Relaxed structures: BaPbHf2O6

Biaxial strain was applied to BaPbHf2O6 in the (001) plane. Positive strain is tensile. The atoms and the rest of the lattice relaxed, so that the only stress is the imposed one.

BaPbHf2O6 (P4/mmm), unstable to distortion according to a learned potential, relaxed in PBEsol (VASP):
{"group": "P4/mmm", "cell": {"a": 5.835, "c": 4.128}, "sites": [["Ba", "1d", 0.5, 0.5, 0.5], ["Hf", "2f", 0, 0.5, 0], ["O", "2e", 0, 0.5, 0.5], ["O", "4j", 0.2506, 0.2506, 0], ["Pb", "1b", 0, 0, 0.5]]}

BaPbHf2O6 (P4/mmm), unstable to distortion according to a learned potential, relaxed in PBE (our DFT code):
{"group": "P4/mmm", "cell": {"a": 5.919, "c": 4.188}, "sites": [["Ba", "1d", 0.5, 0.5, 0.5], ["Hf", "2f", 0, 0.5, 0], ["O", "2e", 0, 0.5, 0.5], ["O", "4j", 0.2506, 0.2506, 0], ["Pb", "1b", 0, 0, 0.5]]}

BaPbHf2O6 (P4/mmm), unstable to distortion according to a learned potential, relaxed in r2SCAN+SOC (our DFT code):
{"group": "P4/mmm", "cell": {"a": 5.873, "c": 4.155}, "sites": [["Ba", "1d", 0.5, 0.5, 0.5], ["Hf", "2f", 0, 0.5, 0], ["O", "2e", 0, 0.5, 0.5], ["O", "4j", 0.2503, 0.2503, 0], ["Pb", "1b", 0, 0, 0.5]]}

BaPbHf2O6 (P4/mmm), -0.8% biaxial strain in the (001) plane, relaxed in r2SCAN (our DFT code):
{"group": "P4/mmm", "cell": {"a": 5.828, "c": 4.174}, "sites": [["Ba", "1d", 0.5, 0.5, 0.5], ["Hf", "2f", 0, 0.5, 0], ["O", "2e", 0, 0.5, 0.5], ["O", "4j", 0.25, 0.25, 0], ["Pb", "1b", 0, 0, 0.5]]}

BaPbHf2O6 (P4/mmm), -0.8% biaxial strain in the (001) plane, relaxed in PBEsol (VASP):
{"group": "P4/mmm", "cell": {"a": 5.788, "c": 4.145}, "sites": [["Ba", "1d", 0.5, 0.5, 0.5], ["Hf", "2f", 0, 0.5, 0], ["O", "2e", 0, 0.5, 0.5], ["O", "4j", 0.2506, 0.2506, 0], ["Pb", "1b", 0, 0, 0.5]]}

BaPbHf2O6 (P4/mmm), -0.8% biaxial strain in the (001) plane, relaxed in PBE (our DFT code):
{"group": "P4/mmm", "cell": {"a": 5.872, "c": 4.207}, "sites": [["Ba", "1d", 0.5, 0.5, 0.5], ["Hf", "2f", 0, 0.5, 0], ["O", "2e", 0, 0.5, 0.5], ["O", "4j", 0.2506, 0.2506, 0], ["Pb", "1b", 0, 0, 0.5]]}

BaPbHf2O6 (P4/mmm), -0.8% biaxial strain in the (001) plane, relaxed in r2SCAN+SOC (our DFT code):
{"group": "P4/mmm", "cell": {"a": 5.826, "c": 4.173}, "sites": [["Ba", "1d", 0.5, 0.5, 0.5], ["Hf", "2f", 0, 0.5, 0], ["O", "2e", 0, 0.5, 0.5], ["O", "4j", 0.2503, 0.2503, 0], ["Pb", "1b", 0, 0, 0.5]]}

BaPbHf2O6 (P4/mmm), -1.6% biaxial strain in the (001) plane, relaxed in r2SCAN (our DFT code):
{"group": "P4/mmm", "cell": {"a": 5.781, "c": 4.193}, "sites": [["Ba", "1d", 0.5, 0.5, 0.5], ["Hf", "2f", 0, 0.5, 0], ["O", "2e", 0, 0.5, 0.5], ["O", "4j", 0.2501, 0.2501, 0], ["Pb", "1b", 0, 0, 0.5]]}

BaPbHf2O6 (P4/mmm), -1.6% biaxial strain in the (001) plane, relaxed in PBEsol (VASP):
{"group": "P4/mmm", "cell": {"a": 5.742, "c": 4.164}, "sites": [["Ba", "1d", 0.5, 0.5, 0.5], ["Hf", "2f", 0, 0.5, 0], ["O", "2e", 0, 0.5, 0.5], ["O", "4j", 0.2506, 0.2506, 0], ["Pb", "1b", 0, 0, 0.5]]}

BaPbHf2O6 (P4/mmm), -1.6% biaxial strain in the (001) plane, relaxed in PBE (our DFT code):
{"group": "P4/mmm", "cell": {"a": 5.824, "c": 4.226}, "sites": [["Ba", "1d", 0.5, 0.5, 0.5], ["Hf", "2f", 0, 0.5, 0], ["O", "2e", 0, 0.5, 0.5], ["O", "4j", 0.2506, 0.2506, 0], ["Pb", "1b", 0, 0, 0.5]]}

BaPbHf2O6 (P4/mmm), -1.6% biaxial strain in the (001) plane, relaxed in r2SCAN+SOC (our DFT code):
{"group": "P4/mmm", "cell": {"a": 5.779, "c": 4.193}, "sites": [["Ba", "1d", 0.5, 0.5, 0.5], ["Hf", "2f", 0, 0.5, 0], ["O", "2e", 0, 0.5, 0.5], ["O", "4j", 0.2503, 0.2503, 0], ["Pb", "1b", 0, 0, 0.5]]}

BaPbHf2O6 (P4/mmm), -2.4% biaxial strain in the (001) plane, relaxed in r2SCAN (our DFT code):
{"group": "P4/mmm", "cell": {"a": 5.734, "c": 4.213}, "sites": [["Ba", "1d", 0.5, 0.5, 0.5], ["Hf", "2f", 0, 0.5, 0], ["O", "2e", 0, 0.5, 0.5], ["O", "4j", 0.2501, 0.2501, 0], ["Pb", "1b", 0, 0, 0.5]]}

BaPbHf2O6 (P4/mmm), -2.4% biaxial strain in the (001) plane, relaxed in PBEsol (VASP):
{"group": "P4/mmm", "cell": {"a": 5.695, "c": 4.183}, "sites": [["Ba", "1d", 0.5, 0.5, 0.5], ["Hf", "2f", 0, 0.5, 0], ["O", "2e", 0, 0.5, 0.5], ["O", "4j", 0.2507, 0.2507, 0], ["Pb", "1b", 0, 0, 0.5]]}

BaPbHf2O6 (P4/mmm), -2.4% biaxial strain in the (001) plane, relaxed in PBE (our DFT code):
{"group": "P4/mmm", "cell": {"a": 5.777, "c": 4.247}, "sites": [["Ba", "1d", 0.5, 0.5, 0.5], ["Hf", "2f", 0, 0.5, 0], ["O", "2e", 0, 0.5, 0.5], ["O", "4j", 0.2507, 0.2507, 0], ["Pb", "1b", 0, 0, 0.5]]}

BaPbHf2O6 (P4/mmm), -2.4% biaxial strain in the (001) plane, relaxed in r2SCAN+SOC (our DFT code):
{"group": "P4/mmm", "cell": {"a": 5.732, "c": 4.213}, "sites": [["Ba", "1d", 0.5, 0.5, 0.5], ["Hf", "2f", 0, 0.5, 0], ["O", "2e", 0, 0.5, 0.5], ["O", "4j", 0.2504, 0.2504, 0], ["Pb", "1b", 0, 0, 0.5]]}

BaPbHf2O6 (P4/mmm), -2.4% biaxial strain in the (001) plane, other dimensions held, relaxed in r2SCAN (our DFT code):
{"group": "P4/mmm", "cell": {"a": 5.734, "c": 4.156}, "sites": [["Ba", "1d", 0.5, 0.5, 0.5], ["Hf", "2f", 0, 0.5, 0], ["O", "2e", 0, 0.5, 0.5], ["O", "4j", 0.2499, 0.2499, 0], ["Pb", "1b", 0, 0, 0.5]]}

BaPbHf2O6 (P4/mmm), -2.4% biaxial strain in the (001) plane, other dimensions held, relaxed in PBEsol (VASP):
{"group": "P4/mmm", "cell": {"a": 5.695, "c": 4.128}, "sites": [["Ba", "1d", 0.5, 0.5, 0.5], ["Hf", "2f", 0, 0.5, 0], ["O", "2e", 0, 0.5, 0.5], ["O", "4j", 0.2505, 0.2505, 0], ["Pb", "1b", 0, 0, 0.5]]}

BaPbHf2O6 (P4/mmm), -2.4% biaxial strain in the (001) plane, other dimensions held, relaxed in PBE (our DFT code):
{"group": "P4/mmm", "cell": {"a": 5.777, "c": 4.188}, "sites": [["Ba", "1d", 0.5, 0.5, 0.5], ["Hf", "2f", 0, 0.5, 0], ["O", "2e", 0, 0.5, 0.5], ["O", "4j", 0.2506, 0.2506, 0], ["Pb", "1b", 0, 0, 0.5]]}

BaPbHf2O6 (P4/mmm), -2.4% biaxial strain in the (001) plane, other dimensions held, relaxed in r2SCAN+SOC (our DFT code):
{"group": "P4/mmm", "cell": {"a": 5.732, "c": 4.155}, "sites": [["Ba", "1d", 0.5, 0.5, 0.5], ["Hf", "2f", 0, 0.5, 0], ["O", "2e", 0, 0.5, 0.5], ["O", "4j", 0.2502, 0.2502, 0], ["Pb", "1b", 0, 0, 0.5]]}
